Relaxed structures: RbCdGeAs2

Films of RbCdGeAs2 were cut with (001), (010) or (110) faces. Each has the bulk's composition, and bare surfaces. The in-plane lattice was held at the bulk's, and all atoms relaxed.

RbCdGeAs2 (P-1), relaxed in HSE06:
{"group": "P-1", "cell": {"a": 8.466, "b": 8.616, "c": 8.809, "alpha": 70.61, "beta": 75.47, "gamma": 73.16}, "sites": [["As", "2i", 0.2681, 0.8612, 0.4614], ["As", "2i", 0.27, 0.4466, 0.3298], ["As", "2i", 0.2853, 0.4066, 0.8158], ["As", "2i", 0.309, 0.8716, 0.963], ["Cd", "2i", 0.4626, 0.8165, 0.6713], ["Cd", "2i", 0.4949, 0.8975, 0.1885], ["Ge", "2i", 0.3489, 0.5504, 0.5238], ["Ge", "2i", 0.4593, 0.5867, 0.0974], ["Rb", "2i", 0.0465, 0.235, 0.1813], ["Rb", "2i", 0.0587, 0.1991, 0.689]]}

The (001) surface of RbCdGeAs2 (P-1), 12.2 Å film, relaxed in HSE06:
30
Lattice="8.608 -0.0283 0 -2.4277 8.1098 0 0 0 24.1851" pbc="T T F"
As 3.318 5.872 6
Rb 8.08 0.313 6.349
Cd 1.424 4.205 6.854
Ge 5.077 4.679 6.91
As -1.243 5.415 7.278
As 2.053 1.959 8.135
Ge 4.29 2.916 8.424
Rb 1.542 7.013 9.132
As 6.106 1.489 9.269
Cd -1.112 3.825 9.415
As 4.185 4.422 10.415
Cd 1.852 2.984 10.613
Rb 6.39 7.372 10.605
Ge 5.047 2.315 11.335
As -0.07 4.342 11.896
As 3.384 0.783 12.289
Ge 6.875 2.783 12.85
Cd 1.462 2.141 13.572
Rb 3.104 5.835 13.58
As 7.737 0.675 13.77
Cd 4.427 1.301 14.77
As 5.816 3.609 14.916
Rb -0.656 6.222 15.053
Ge 7.632 2.181 15.761
As 1.261 3.167 16.05
As 2.129 7.821 16.907
Ge 6.846 0.419 17.275
Cd 1.89 0.921 17.331
Rb 3.842 4.785 17.836
As 6.177 7.335 18.185

The (001) surface of RbCdGeAs2 (P-1), 12.2 Å film, relaxed in PBEsol:
30
Lattice="8.424 0.0007 0 -2.3491 7.9116 0 0 0 24.1851" pbc="T T F"
As 3.166 5.727 6.115
Rb 7.823 0.329 6.407
Cd 1.331 4.029 6.972
Ge 4.966 4.54 6.962
As -1.18 5.292 7.336
As 1.971 1.77 8.203
Ge 4.214 2.739 8.436
Rb 1.554 6.737 9.246
As 6.063 1.356 9.316
Cd -1.029 3.672 9.438
As 4.115 4.344 10.367
Cd 1.834 2.856 10.642
Rb -2.113 7.203 10.63
Ge 4.948 2.242 11.331
As -0.022 4.302 11.895
As 3.282 0.715 12.291
Ge 6.737 2.775 12.854
Cd 1.426 2.161 13.544
Rb 3.024 5.725 13.555
As 7.569 0.673 13.818
Cd 4.29 1.345 14.747
As 5.621 3.661 14.869
Rb -0.643 6.191 14.939
Ge 7.47 2.278 15.749
As 1.289 3.246 15.982
As 2.091 7.636 16.849
Ge 6.718 0.477 17.223
Cd 1.929 0.988 17.213
Rb 3.861 4.688 17.778
As 6.169 7.202 18.07

The (001) surface of RbCdGeAs2 (P-1), 12.2 Å film, relaxed in r2SCAN:
30
Lattice="8.5391 -0.0069 0 -2.3884 8.0369 0 0 0 24.1851" pbc="T T F"
As 3.259 5.808 6.027
Rb 7.959 0.35 6.351
Cd 1.383 4.128 6.886
Ge 5.033 4.62 6.904
As -1.227 5.352 7.273
As 2.032 1.876 8.153
Ge 4.263 2.858 8.427
Rb 1.544 6.877 9.189
As 6.085 1.436 9.286
Cd -1.067 3.751 9.402
As 4.146 4.39 10.407
Cd 1.83 2.926 10.619
Rb -2.172 7.326 10.597
Ge 5.014 2.289 11.336
As -0.058 4.335 11.886
As 3.358 0.757 12.299
Ge 6.825 2.796 12.849
Cd 1.47 2.166 13.566
Rb 3.084 5.802 13.588
As 7.694 0.695 13.778
Cd 4.367 1.341 14.783
As 5.754 3.649 14.899
Rb -0.632 6.251 14.996
Ge 7.576 2.227 15.758
As 1.268 3.215 16.033
As 2.138 7.777 16.912
Ge 6.806 0.465 17.281
Cd 1.917 0.964 17.299
Rb 3.881 4.734 17.834
As 6.192 7.313 18.159

The (010) surface of RbCdGeAs2 (P-1), 15.6 Å film, relaxed in HSE06:
40
Lattice="8.4654 0.0208 0 -2.2214 8.5206 0 0 0 26.9755" pbc="T T F"
Cd 1.683 6.944 6.51
As 2.183 0.454 6.552
As 0.582 4.614 6.723
Cd 2.623 2.99 7.048
Rb 6.093 6.344 7.109
Rb 7.215 1.894 7.416
As 3.166 7.731 8.643
Ge 0.758 8.52 8.831
As 4.335 3.704 9.025
Ge 0.742 4.925 9.164
Ge 2.981 5.592 9.855
As -0.585 6.825 10.03
Ge 2.923 2.057 10.21
As 0.544 2.784 10.332
Rb 7.345 0.052 11.575
Rb 6.262 4.332 11.887
Cd 1.065 7.478 12.042
As 3.08 5.804 12.325
As 3.794 1.58 12.457
Cd 1.672 3.574 12.694
Cd 1.884 0.817 14.281
As -0.239 2.811 14.519
As -1.746 7.107 14.651
Cd 0.269 5.433 14.934
Rb 5.758 0.08 15.088
Rb 4.675 4.36 15.401
As 3.011 1.607 16.644
Ge 0.632 2.334 16.765
As 1.918 6.086 16.946
Ge -1.647 7.319 17.12
Ge 0.592 7.987 17.811
As 7.685 0.708 17.951
Ge 0.576 4.392 18.144
As 6.633 5.202 18.333
Rb 4.805 2.518 19.559
Cd 0.932 1.401 19.927
Rb 3.706 6.589 19.866
As 0.751 8.297 20.253
As 1.372 3.937 20.424
Cd -0.349 5.967 20.465

The (010) surface of RbCdGeAs2 (P-1), 15.6 Å film, relaxed in PBEsol:
40
Lattice="8.2529 0.0005 0 -2.186 8.4583 0 0 0 26.9755" pbc="T T F"
As 2.166 0.512 6.612
Cd 1.698 6.945 6.638
As 0.587 4.633 6.783
Cd 2.607 3.021 7.177
Rb 5.928 6.325 7.161
Rb 7.049 1.908 7.457
As 3.148 7.739 8.761
Ge 2.923 0.044 8.905
As 4.317 3.74 9.121
Ge 0.704 4.937 9.228
Ge 2.93 5.606 9.967
As -0.645 6.83 10.086
Ge 2.89 2.088 10.277
As 0.501 2.783 10.367
Rb 7.151 0.11 11.651
Rb 6.127 4.356 11.949
Cd 0.905 7.431 12.167
As 3.759 1.592 12.516
As 2.965 5.807 12.45
Cd 1.642 3.526 12.716
Cd 1.813 0.822 14.26
As -0.304 2.756 14.46
As -1.695 6.999 14.525
Cd 0.364 5.375 14.809
Rb 3.396 8.451 15.027
Rb 4.557 4.238 15.325
As 2.955 1.564 16.609
Ge 0.566 2.259 16.699
As 1.915 5.976 16.889
Ge -1.66 7.2 17.008
Ge 0.566 7.869 17.747
As 7.392 0.608 17.854
Ge 0.532 4.304 18.07
As 6.375 5.068 18.214
Rb 4.659 2.44 19.519
Cd 0.849 1.327 19.799
Rb 3.595 6.481 19.814
As 0.683 8.173 20.192
Cd -0.429 5.861 20.338
As 1.289 3.835 20.363

The (010) surface of RbCdGeAs2 (P-1), 15.6 Å film, relaxed in r2SCAN:
40
Lattice="8.3843 0.0127 0 -2.2083 8.5202 0 0 0 26.9755" pbc="T T F"
As 2.192 0.503 6.568
Cd 1.698 6.984 6.554
As 0.593 4.657 6.741
Cd 2.628 3.033 7.087
Rb 6.009 6.363 7.107
Rb 7.133 1.925 7.413
As 3.166 7.772 8.699
Ge 2.961 0.037 8.854
As 4.334 3.75 9.07
Ge 0.727 4.961 9.187
Ge 2.962 5.632 9.899
As -0.614 6.867 10.035
Ge 2.913 2.09 10.231
As 0.527 2.81 10.336
Rb 7.273 0.1 11.627
Rb 6.217 4.383 11.925
Cd 0.988 7.491 12.095
As 3.024 5.836 12.377
As 3.784 1.601 12.473
Cd 1.655 3.575 12.708
Cd 1.862 0.811 14.268
As -0.267 2.785 14.503
As -1.715 7.071 14.598
Cd 0.321 5.415 14.88
Rb 5.684 0.016 15.05
Rb 4.628 4.299 15.349
As 2.99 1.576 16.64
Ge 0.604 2.296 16.744
As 1.922 6.04 16.94
Ge -1.654 7.275 17.076
Ge 0.582 7.946 17.789
As 7.567 0.649 17.905
Ge 0.555 4.349 18.121
As 6.526 5.147 18.276
Rb 4.768 2.474 19.563
Cd 0.889 1.353 19.888
Rb 3.683 6.557 19.869
As 0.715 8.25 20.234
As 1.325 3.884 20.407
Cd -0.389 5.922 20.422

The (110) surface of RbCdGeAs2 (P-1), 12.5 Å film, relaxed in HSE06:
40
Lattice="8.8054 -0.041 0 -0.6913 10.1504 0 0 0 24.1428" pbc="T T F"
Cd -0.284 8.108 6.656
As 8.764 0.528 6.817
As 4.182 0.913 7.015
Cd 3.771 8.389 7.094
Rb 8.229 3.932 7.253
Rb 4.017 4.364 7.359
As 6.117 7.247 7.592
Ge 1.993 0.991 8.149
As 1.659 7.103 8.082
Ge 6.735 9.441 8.588
Ge 5.394 0.621 9.14
Ge 1.389 9.126 9.513
As 1.82 2.973 9.648
As 6.12 2.798 10.046
Rb 8.142 5.777 10.529
Cd 8.524 1.714 10.669
Rb 3.722 6.018 10.749
As 8.02 9.195 10.688
As 3.393 9.531 10.852
Cd 3.635 2.025 11.363
Cd 6.419 2.973 12.78
As 5.969 5.617 13.291
Rb 5.64 9.13 13.393
Cd 1.529 3.284 13.474
As 1.342 5.954 13.454
Rb 1.22 9.371 13.614
As 3.933 2.2 14.097
As 8.233 2.025 14.494
Ge 7.973 6.022 14.629
Ge 4.659 4.377 15.003
Ge 2.627 5.707 15.555
Ge 8.06 4.007 15.994
As 7.703 8.046 16.06
As 3.245 7.901 16.551
Rb 6.036 0.634 16.784
Rb 1.824 1.066 16.889
Cd 5.591 6.759 17.048
As 5.871 4.085 17.128
As 1.289 4.47 17.326
Cd 0.84 7.081 17.486

The (110) surface of RbCdGeAs2 (P-1), 12.5 Å film, relaxed in PBEsol:
40
Lattice="8.7362 -0.0011 0 -0.6407 9.9548 0 0 0 24.1428" pbc="T T F"
Cd -0.261 7.917 6.765
As 8.646 0.552 6.882
As 4.106 0.888 7.056
Cd 3.755 8.193 7.23
Rb 8.172 3.924 7.334
Rb 3.978 4.266 7.432
As 6.09 7.056 7.7
Ge 1.932 0.984 8.222
As 1.656 6.889 8.175
Ge 6.703 9.267 8.668
Ge 5.319 0.635 9.178
Ge 1.389 8.925 9.593
As 1.767 2.961 9.746
As 6.058 2.818 10.054
Rb 8.096 5.674 10.568
Rb 3.749 5.874 10.75
Cd 8.434 1.734 10.82
As 7.959 9.035 10.785
As 3.41 9.324 10.901
Cd 3.633 2.007 11.379
Cd 6.364 2.941 12.764
As 5.946 5.579 13.241
Cd 1.562 3.214 13.322
As 1.397 5.868 13.358
Rb 5.607 9.029 13.393
Rb 1.26 9.228 13.575
As 3.939 2.13 14.089
As 8.229 1.987 14.396
Ge 7.967 5.978 14.55
Ge 4.678 4.313 14.964
Ge 2.653 5.636 15.475
Ge 8.064 3.964 15.921
As 7.7 8.014 15.968
As 3.266 7.846 16.443
Rb 6.018 0.682 16.71
Rb 1.824 1.024 16.809
Cd 5.601 6.71 16.913
As 5.89 4.06 17.087
As 1.351 4.396 17.261
Cd 0.88 6.987 17.378

The (110) surface of RbCdGeAs2 (P-1), 12.5 Å film, relaxed in r2SCAN:
40
Lattice="8.8018 -0.0185 0 -0.6652 10.093 0 0 0 24.1428" pbc="T T F"
Cd -0.273 8.053 6.696
As 8.737 0.552 6.839
As 4.156 0.908 7.03
Cd 3.776 8.33 7.144
Rb 8.221 3.972 7.273
Rb 4.004 4.349 7.37
As 6.124 7.196 7.639
As 1.664 7.039 8.117
Ge 1.968 0.991 8.172
Ge 6.742 9.399 8.615
Ge 5.377 0.633 9.151
Ge 1.397 9.07 9.545
As 1.796 2.972 9.683
As 6.103 2.815 10.042
Rb 8.159 5.743 10.542
Cd 8.505 1.737 10.729
Rb 3.755 5.958 10.738
As 8.021 9.157 10.722
As 3.412 9.47 10.865
Cd 3.633 2.028 11.373
Cd 6.429 2.968 12.77
As 5.984 5.619 13.277
Cd 1.556 3.26 13.413
As 1.376 5.932 13.421
Rb 5.641 9.131 13.405
Rb 1.238 9.346 13.601
As 3.959 2.181 14.1
As 8.266 2.024 14.459
Ge 8 6.02 14.598
Ge 4.685 4.363 14.992
Ge 2.655 5.69 15.528
Ge 8.093 4.005 15.971
As 7.733 8.05 16.026
As 3.272 7.893 16.504
Rb 6.058 0.647 16.773
Rb 1.841 1.025 16.87
Cd 5.621 6.759 16.999
As 5.906 4.088 17.113
As 1.325 4.445 17.304
Cd 0.867 7.055 17.447
